Relaxed structures: GaAlB2N4

In GaAlB2N4, every Ga atom was replaced by Sc, Y or In. Each began in the structure of GaAlB2N4, and the atoms and the lattice relaxed within its symmetry.

InAlB2N4 (P-6m2), held on the lattice of GaAlB2N4, relaxed in rev-vdW-DF2 (VASP):
{"group": "P-6m2", "cell": {"a": 2.911, "c": 12.768}, "sites": [["Al", "1b", 0, 0, 0.5], ["B", "2i", "2/3", "1/3", 0.2615], ["In", "1a", 0, 0, 0], ["N", "1c", "1/3", "2/3", 0], ["N", "1d", "1/3", "2/3", 0.5], ["N", "2g", 0, 0, 0.2601]]}
